Trigonal PtAsBr from first principles

The starting structure is that of PtSe2 (P-3m1), with Se replaced by equal parts of As and Br in one ordered arrangement.

GPAW relaxed the cell in PBE+D3(BJ), with GPAW's PBE PAW data sets, plane waves to 500 eV, Gaussian smearing of 0.1 eV, D3(BJ) dispersion.

Computing times, on virtual CPUs of a shared server
Method | k-points | One run
PBE+D3(BJ) (GPAW) | 12×12×7 | 64 s on 4 CPUs
r2SCAN (GPAW) | 12×12×7 | 9 min on 2 CPUs
One run is the wall time to compute the 3-atom cell from scratch, at fixed geometry with those k-points, plus any analysis of its bands, orbitals and charges, which differs between methods.

The density of states is a broadened average over interpolated bands, and can be 20% or more from the value at the Fermi level itself. The orbitals' densities at the program's own Fermi level add up to more than the PBE+D3(BJ) density of states. Two such values in three are over 10% too low, and some by half. The formation energy's elemental references include the Br2 molecule.

data_PtAsBr
_symmetry_space_group_name_H-M 'P3m1'
_symmetry_Int_Tables_number 156
_cell_length_a 3.628
_cell_length_b 3.628
_cell_length_c 5.767
_cell_angle_alpha 90
_cell_angle_beta 90
_cell_angle_gamma 120
loop_
_atom_site_label
_atom_site_fract_x
_atom_site_fract_y
_atom_site_fract_z
As1 0 0 0.7464
Br1 0.6667 0.3333 0.2766
Pt1 0.3333 0.6667 0.9771

Formation energy (eV/atom): PBE+D3(BJ) gives −0.318
Volume per atom (Å³): PBE+D3(BJ) gives 21.91
Density of states at E_F (states/eV per atom): PBE+D3(BJ) gives 0.12

It has no band gap in PBE+D3(BJ), and the states at the Fermi level are mainly Pt d and As p.